Crystal record: In2Ga2AlSb5 (C2221)

In2Ga2AlSb5 was derived from In2Ga2AlSb5 (Imm2; itself made from GaSb by substitution) by rearranging the Al and Ga atoms into a pattern of space group C2221.

Structure relaxed by r2SCAN in the program VASP. Also run on that structure: the hybrid PBEsol0 (VASP). Relaxed separately: PBEsol (VASP).

Computing times, on virtual CPUs of a shared Intel Xeon server
Method | k-points | One run
r2SCAN (VASP) | 3×3×3 | not given
r2SCAN (GPAW) | 3×3×3 | 66 min on 8 CPUs
PBEsol (VASP) | 3×3×3 | not given
PBEsol0 (VASP) | 2×2×2 | not given
One run is the wall time to compute the 20-atom cell from scratch, at fixed geometry with those k-points, plus any analysis of its bands, orbitals and charges, which differs between methods.

data_In2Ga2AlSb5
_symmetry_space_group_name_H-M 'C2221'
_symmetry_Int_Tables_number 20
_cell_length_a 6.308
_cell_length_b 31.6
_cell_length_c 6.312
_cell_angle_alpha 90
_cell_angle_beta 90
_cell_angle_gamma 90
loop_
_atom_site_label
_atom_site_fract_x
_atom_site_fract_y
_atom_site_fract_z
Al1 0 0.4521 0.25
Ga1 0 0.0474 0.25
Ga2 0 0.2496 0.25
In1 0 0.649 0.25
In2 0 0.1488 0.75
Sb1 0.2491 0.0948 0.4984
Sb2 0.2491 0 0
Sb3 0.2494 0.2971 0.499

Al has 4 Sb at 2.69 to 2.70 Å; In has 4 Sb at 2.81 Å; Ga has 4 Sb at 2.68 Å.

Property | r2SCAN | PBEsol0 | PBEsol
Band gap (eV) | 0.38 | 1.20 | 0.00
Formation energy (eV/atom) | −0.222 | n/a | −0.082
Volume per atom (Å³) | 31.45 | n/a | 31.09
Harmonic-mean electron mass (m_e) | 0.028 | n/a | n/a
Harmonic-mean hole mass (m_e) | 0.07 | n/a | n/a

In r2SCAN the gap is direct in this ordered cell; the valence edge is mainly Sb p; the conduction edge is mainly Sb s and Ga s.

At 0 K, the machine-learned potential PET-OMAD-S finds no imaginary vibration in a supercell of 80 atoms. In r2SCAN another ordering, of space group F222, lies 2 meV/atom lower.